Relaxed structures: Mn12Al23Tl

A second Tl atom was put on Al sites at different distances from the first, in Tl-doped MnAl2. All runs used one cell of 36 atoms, in which the atoms and the lattice relaxed.

Mn12Al23Tl (Amm2), spin-polarized, not the ground state, relaxed in r2SCAN:
{"group": "Amm2", "cell": {"a": 7.52, "b": 11.24, "c": 12.155}, "sites": [["Al", "2a", 0, 0, 0.0833], ["Al", "2b", 0.5, 0, 0.0849], ["Al", "2b", 0.5, 0, 0.7566], ["Al", "4c", 0.2549, 0, 0.5791], ["Al", "4c", 0.2571, 0, 0.9142], ["Al", "4d", 0, 0.166, 0.2578], ["Al", "4d", 0, 0.1683, 0.5802], ["Al", "4e", 0.5, 0.1632, 0.2575], ["Al", "4e", 0.5, 0.1679, 0.5827], ["Al", "8f", 0.2501, 0.1667, 0.0832], ["Al", "8f", 0.2504, 0.1659, 0.4089], ["Mn", "2a", 0, 0, 0.4215], ["Mn", "2b", 0.5, 0, 0.4196], ["Mn", "4c", 0.2492, 0, 0.246], ["Mn", "4d", 0, 0.1708, 0.9244], ["Mn", "4e", 0.5, 0.1673, 0.9196], ["Mn", "8f", 0.2584, 0.1723, 0.746], ["Tl", "2a", 0, 0, 0.7585]]}

Mn12Al23Tl (Amm2), spin-polarized, not the ground state, relaxed in PBEsol:
{"group": "Amm2", "cell": {"a": 7.53, "b": 10.692, "c": 12.158}, "sites": [["Al", "2a", 0, 0, 0.08], ["Al", "2b", 0.5, 0, 0.0816], ["Al", "2b", 0.5, 0, 0.7589], ["Al", "4c", 0.255, 0, 0.5827], ["Al", "4c", 0.2571, 0, 0.9111], ["Al", "4d", 0, 0.1657, 0.2605], ["Al", "4d", 0, 0.1672, 0.5795], ["Al", "4e", 0.5, 0.1604, 0.2604], ["Al", "4e", 0.5, 0.1686, 0.5824], ["Al", "8f", 0.249, 0.1668, 0.0843], ["Al", "8f", 0.2507, 0.1644, 0.4059], ["Mn", "2a", 0, 0, 0.4251], ["Mn", "2b", 0.5, 0, 0.4261], ["Mn", "4c", 0.2477, 0, 0.2412], ["Mn", "4d", 0, 0.1725, 0.9274], ["Mn", "4e", 0.5, 0.1685, 0.922], ["Mn", "8f", 0.2596, 0.1733, 0.7428], ["Tl", "2a", 0, 0, 0.7618]]}

Mn6Al11Tl (C2/m), close pair, spin-polarized, not the ground state, relaxed in r2SCAN:
{"group": "C2/m", "cell": {"a": 12.254, "b": 11.348, "c": 7.576, "beta": 90.02}, "sites": [["Al", "4i", 0.0819, 0.5, 0.8826], ["Al", "4i", 0.2434, 0, 0.8809], ["Al", "4i", 0.246, 0, 0.3699], ["Al", "8j", 0.0751, 0.1622, 0.875], ["Al", "8j", 0.0754, 0.1652, 0.3749], ["Al", "8j", 0.2463, 0.1686, 0.6249], ["Al", "8j", 0.2494, 0.1679, 0.1248], ["Mn", "4i", 0.0866, 0, 0.126], ["Mn", "4i", 0.0885, 0, 0.624], ["Mn", "8j", 0.0862, 0.3256, 0.1156], ["Mn", "8j", 0.0897, 0.3255, 0.6328], ["Tl", "4i", 0.0809, 0.5, 0.3658]]}

Mn6Al11Tl (C2/m), close pair, spin-polarized, not the ground state, relaxed in PBEsol:
{"group": "C2/m", "cell": {"a": 12.252, "b": 10.758, "c": 7.574, "beta": 90.02}, "sites": [["Al", "4i", 0.0794, 0.5, 0.382], ["Al", "4i", 0.2475, 0, 0.3806], ["Al", "4i", 0.2499, 0, 0.8703], ["Al", "8j", 0.0718, 0.1595, 0.3747], ["Al", "8j", 0.0723, 0.165, 0.8747], ["Al", "8j", 0.2454, 0.1675, 0.1237], ["Al", "8j", 0.2492, 0.1686, 0.6259], ["Mn", "4i", 0.0923, 0, 0.1227], ["Mn", "4i", 0.0933, 0, 0.6274], ["Mn", "8j", 0.0889, 0.3246, 0.6136], ["Mn", "8j", 0.0937, 0.3245, 0.1331], ["Tl", "4i", 0.077, 0.5, 0.8655]]}

Mn6Al11Tl (Amm2), middle pair, spin-polarized, not the ground state, relaxed in r2SCAN:
{"group": "Amm2", "cell": {"a": 7.58, "b": 11.317, "c": 12.264}, "sites": [["Al", "2a", 0, 0, 0.425], ["Al", "2a", 0, 0, 0.7423], ["Al", "2b", 0.5, 0, 0.4244], ["Al", "2b", 0.5, 0, 0.747], ["Al", "4c", 0.2501, 0, 0.2507], ["Al", "4c", 0.2508, 0, 0.5748], ["Al", "4d", 0, 0.1653, 0.2471], ["Al", "4e", 0.5, 0.1654, 0.2508], ["Al", "4e", 0.5, 0.1705, 0.9235], ["Al", "8f", 0.2551, 0.1664, 0.7458], ["Al", "8f", 0.2577, 0.1664, 0.0805], ["Mn", "2a", 0, 0, 0.0963], ["Mn", "2b", 0.5, 0, 0.0867], ["Mn", "4c", 0.2695, 0, 0.9119], ["Mn", "4d", 0, 0.1633, 0.5919], ["Mn", "4e", 0.5, 0.1664, 0.5852], ["Mn", "8f", 0.2573, 0.1616, 0.4126], ["Tl", "4d", 0, 0.1654, 0.9255]]}

Mn6Al11Tl (Amm2), middle pair, spin-polarized, not the ground state, relaxed in PBEsol:
{"group": "Amm2", "cell": {"a": 7.56, "b": 10.789, "c": 12.236}, "sites": [["Al", "2a", 0, 0, 0.4269], ["Al", "2a", 0, 0, 0.7485], ["Al", "2b", 0.5, 0, 0.4273], ["Al", "2b", 0.5, 0, 0.743], ["Al", "4c", 0.2486, 0, 0.5721], ["Al", "4c", 0.2517, 0, 0.251], ["Al", "4d", 0, 0.1647, 0.2494], ["Al", "4d", 0, 0.1718, 0.9256], ["Al", "4e", 0.5, 0.1662, 0.245], ["Al", "8f", 0.2422, 0.1676, 0.0773], ["Al", "8f", 0.246, 0.1664, 0.7485], ["Mn", "2a", 0, 0, 0.0879], ["Mn", "2b", 0.5, 0, 0.0987], ["Mn", "4c", 0.2306, 0, 0.9089], ["Mn", "4d", 0, 0.1655, 0.5902], ["Mn", "4e", 0.5, 0.162, 0.5949], ["Mn", "8f", 0.2426, 0.1607, 0.4085], ["Tl", "4e", 0.5, 0.1662, 0.9282]]}

Mn6Al11Tl (P-1), far pair, spin-polarized, not the ground state, relaxed in r2SCAN:
{"group": "P-1", "cell": {"a": 7.568, "b": 8.337, "c": 8.355, "alpha": 85.44, "beta": 89.93, "gamma": 89.89}, "sites": [["Al", "2i", 0.1185, 0.5892, 0.7486], ["Al", "2i", 0.1204, 0.9187, 0.088], ["Al", "2i", 0.1239, 0.2498, 0.7472], ["Al", "2i", 0.1241, 0.2565, 0.0913], ["Al", "2i", 0.1248, 0.9219, 0.427], ["Al", "2i", 0.1249, 0.5847, 0.4177], ["Al", "2i", 0.3677, 0.4136, 0.248], ["Al", "2i", 0.3693, 0.0844, 0.9135], ["Al", "2i", 0.3744, 0.0748, 0.5748], ["Al", "2i", 0.3746, 0.4165, 0.5829], ["Al", "2i", 0.3757, 0.7517, 0.2551], ["Mn", "2i", 0.1168, 0.5817, 0.0918], ["Mn", "2i", 0.1171, 0.9246, 0.7476], ["Mn", "2i", 0.1256, 0.2522, 0.4201], ["Mn", "2i", 0.3639, 0.408, 0.9057], ["Mn", "2i", 0.3668, 0.0728, 0.2499], ["Mn", "2i", 0.3758, 0.7457, 0.5711], ["Tl", "2i", 0.3751, 0.7405, 0.9074]]}

Mn6Al11Tl (P-1), far pair, spin-polarized, not the ground state, relaxed in PBEsol:
{"group": "P-1", "cell": {"a": 7.556, "b": 8.154, "c": 8.163, "alpha": 82.78, "beta": 89.97, "gamma": 89.96}, "sites": [["Al", "2i", 0.1235, 0.2473, 0.746], ["Al", "2i", 0.1244, 0.5811, 0.4147], ["Al", "2i", 0.1257, 0.9286, 0.4267], ["Al", "2i", 0.1303, 0.9143, 0.0828], ["Al", "2i", 0.1323, 0.5895, 0.7553], ["Al", "2i", 0.3741, 0.4174, 0.5849], ["Al", "2i", 0.3746, 0.7493, 0.2528], ["Al", "2i", 0.3757, 0.0764, 0.569], ["Al", "2i", 0.3763, 0.742, 0.9056], ["Al", "2i", 0.3794, 0.084, 0.9133], ["Al", "2i", 0.3811, 0.4064, 0.2503], ["Mn", "2i", 0.1233, 0.2567, 0.4339], ["Mn", "2i", 0.1346, 0.9309, 0.7522], ["Mn", "2i", 0.1359, 0.5956, 0.0967], ["Mn", "2i", 0.3733, 0.7452, 0.5757], ["Mn", "2i", 0.3836, 0.0686, 0.2478], ["Mn", "2i", 0.3847, 0.4158, 0.9055], ["Tl", "2i", 0.1256, 0.2615, 0.0965]]}
